Relaxed structures: Zr3Ir2RhAl3

Films of Zr3Ir2RhAl3 with (10-10) faces were cut to different thicknesses. Each has the bulk's composition, and bare surfaces. Indices refer to the conventional cell of the ordered crystal (P-62m). The in-plane lattice was held at the bulk's, and all atoms relaxed.

Zr3Ir2RhAl3 (P-62m), relaxed in r2SCAN:
{"group": "P-62m", "cell": {"a": 7.068, "c": 3.593}, "sites": [["Al", "3g", 0, 0.748, 0.5], ["Ir", "2d", "1/3", "2/3", 0.5], ["Rh", "1a", 0, 0, 0], ["Zr", "3f", 0, 0.4112, 0]]}

Zr3Ir2RhAl3 (P-62m), relaxed in PBEsol:
{"group": "P-62m", "cell": {"a": 7.044, "c": 3.555}, "sites": [["Al", "3g", 0, 0.7461, 0.5], ["Ir", "2d", "1/3", "2/3", 0.5], ["Rh", "1a", 0, 0, 0], ["Zr", "3f", 0, 0.4094, 0]]}

The (10-10) surface of Zr3Ir2RhAl3 (P-62m), 6.1 Å film, relaxed in r2SCAN:
9
Lattice="3.5866 0 0 0 7.0737 0 0 0 17.9905" pbc="T T F"
Zr 0 1.979 6.687
Ir 1.793 0.08 7.077
Al 1.793 4.522 7.471
Al 1.793 1.717 8.995
Rh 0 3.422 8.995
Zr 0 6.456 8.995
Al 1.793 4.522 10.519
Ir 1.793 0.08 10.913
Zr 0 1.979 11.304

The (10-10) surface of Zr3Ir2RhAl3 (P-62m), 6.1 Å film, relaxed in PBEsol:
9
Lattice="3.5543 0 0 0 7.0446 0 0 0 17.9905" pbc="T T F"
Zr 0 1.968 6.697
Ir 1.777 0.073 7.082
Al 1.777 4.505 7.452
Al 1.777 1.711 8.995
Rh 0 3.422 8.995
Zr 0 6.431 8.995
Al 1.777 4.505 10.538
Ir 1.777 0.073 10.909
Zr 0 1.968 11.294

The (10-10) surface of Zr3Ir2RhAl3 (P-62m), 12.2 Å film, relaxed in r2SCAN:
18
Lattice="3.5866 0 0 0 7.0737 0 0 0 24.0908" pbc="T T F"
Zr 0 2.013 6.709
Ir 1.793 0.082 7.075
Al 1.793 4.534 7.282
Rh 0 3.517 8.948
Zr 0 6.442 8.967
Al 1.793 1.75 9.066
Al 1.793 4.395 10.517
Ir 1.793 7.049 11.012
Zr 0 2.05 11.529
Zr 0 5.587 12.562
Ir 1.793 3.512 13.079
Al 1.793 0.858 13.573
Al 1.793 5.287 15.025
Zr 0 2.906 15.124
Rh 0 7.053 15.143
Al 1.793 0.997 16.809
Ir 1.793 3.619 17.016
Zr 0 5.55 17.381

The (10-10) surface of Zr3Ir2RhAl3 (P-62m), 12.2 Å film, relaxed in PBEsol:
18
Lattice="3.5543 0 0 0 7.0446 0 0 0 24.0908" pbc="T T F"
Zr 0 1.989 6.735
Ir 1.777 0.071 7.094
Al 1.777 4.514 7.287
Rh 0 3.509 8.955
Zr 0 6.412 8.982
Al 1.777 1.738 9.077
Al 1.777 4.389 10.533
Ir 1.777 7.024 11.02
Zr 0 2.055 11.517
Zr 0 5.577 12.574
Ir 1.777 3.502 13.071
Al 1.777 0.867 13.558
Al 1.777 5.26 15.014
Zr 0 2.89 15.109
Rh 0 7.031 15.135
Al 1.777 0.992 16.804
Ir 1.777 3.594 16.997
Zr 0 5.511 17.356

The (10-10) surface of Zr3Ir2RhAl3 (P-62m), 18.3 Å film, relaxed in r2SCAN:
27
Lattice="3.5866 0 0 0 7.0737 0 0 0 30.1912" pbc="T T F"
Zr 0 2.022 6.705
Ir 1.793 0.091 7.066
Al 1.793 4.542 7.296
Rh 0 3.521 8.941
Zr 0 6.456 8.96
Al 1.793 1.756 9.059
Al 1.793 4.418 10.508
Ir 1.793 7.064 11.007
Zr 0 2.065 11.524
Zr 0 5.598 12.578
Ir 1.793 3.513 13.062
Al 1.793 0.864 13.554
Zr 0 2.887 15.096
Al 1.793 5.273 15.096
Rh 0 7.051 15.096
Al 1.793 0.864 16.637
Ir 1.793 3.513 17.13
Zr 0 5.598 17.613
Zr 0 2.065 18.668
Ir 1.793 7.064 19.184
Al 1.793 4.418 19.683
Al 1.793 1.756 21.132
Rh 0 3.521 21.25
Zr 0 6.456 21.231
Al 1.793 4.542 22.895
Ir 1.793 0.091 23.125
Zr 0 2.022 23.486

The (10-10) surface of Zr3Ir2RhAl3 (P-62m), 18.3 Å film, relaxed in PBEsol:
27
Lattice="3.5543 0 0 0 7.0446 0 0 0 30.1912" pbc="T T F"
Zr 0 1.992 6.74
Ir 1.777 0.077 7.097
Al 1.777 4.522 7.312
Rh 0 3.511 8.957
Zr 0 6.424 8.989
Al 1.777 1.742 9.082
Al 1.777 4.408 10.535
Ir 1.777 7.035 11.026
Zr 0 2.07 11.525
Zr 0 5.585 12.601
Ir 1.777 3.504 13.069
Al 1.777 0.872 13.549
Zr 0 2.871 15.096
Al 1.777 5.244 15.096
Rh 0 7.028 15.096
Al 1.777 0.872 16.643
Ir 1.777 3.504 17.122
Zr 0 5.585 17.59
Zr 0 2.07 18.666
Ir 1.777 7.035 19.165
Al 1.777 4.408 19.657
Al 1.777 1.742 21.109
Rh 0 3.511 21.234
Zr 0 6.424 21.202
Al 1.777 4.522 22.88
Ir 1.777 0.077 23.094
Zr 0 1.992 23.451
